Trigonal K3Cl2I from first principles

The starting structure is a calculated one from the Open Quantum Materials Database.

How was it computed?
Structure relaxed by HSE06 in our DFT code. Relaxed separately: r2SCAN (our DFT code) and the machine-learned potential MACE-MPA-0+D3(BJ).

Computing times, on virtual CPUs of a shared AMD EPYC server
Method | k-points | One run
HSE06 (our DFT code) | 6×6×2 | 41 s on 2 CPUs
HSE06 (VASP) | 5×5×2 | not given
r2SCAN (our DFT code) | 6×6×2 | 20 s on 1 CPU
r2SCAN+D3(BJ) (our DFT code) | 6×6×2 | 35 s on 1 CPU
N12-SX (VASP) | 3×3×1 | not given
MACE-MPA-0+D3(BJ) | n/a | under 1 s on 1 CPU
One run is the wall time to compute the 6-atom cell from scratch, at fixed geometry with those k-points, plus any analysis of its bands, orbitals and charges, which differs between methods. Semilocal runs correct the energies, forces and stresses of HSE06 (VASP) for a coarse k-mesh, and a single run's time leaves them out.

Spin-orbit coupling is left out of the properties listed below, though the crystal holds I. The formation energy's elemental references include the I2 molecule.

Where are the atoms?
{"space_group": "P-3m1 (No. 164)", "abc_angstrom": [4.661, 4.661, 11.507], "angles": [90, 90, 120], "sites": [["Cl", "2d", 0.3333, 0.6667, 0.1533], ["K", "1a", 0, 0, 0], ["K", "2d", 0.6667, 0.3333, 0.3071], ["I", "1b", 0, 0, 0.5]]}

What is known of its stability?
At 0 K, PBEsol in our DFT code finds no imaginary vibration at the zone centre.

What does the calculation predict?
Property | Method and value
Band gap (eV) | HSE06 gives 4.68, r2SCAN gives 4.27
Formation energy (eV/atom) | HSE06 gives −1.938, r2SCAN gives −2.084, MACE-MPA-0+D3(BJ) gives −2.038
Volume per atom (Å³) | HSE06 gives 36.08, r2SCAN gives 35.24, MACE-MPA-0+D3(BJ) gives 34.58
Bulk modulus (GPa) | MACE-MPA-0+D3(BJ) gives 17
Harmonic-mean electron mass (m_e) | r2SCAN gives 0.423
Harmonic-mean hole mass (m_e) | r2SCAN gives 1.32

In HSE06 the gap is direct; the valence edge is mainly I p; the conduction edge is mainly K s, Cl s and I s. HLE16 in the program VASP disagrees on the harmonic-mean hole mass, giving 2.25 m_e.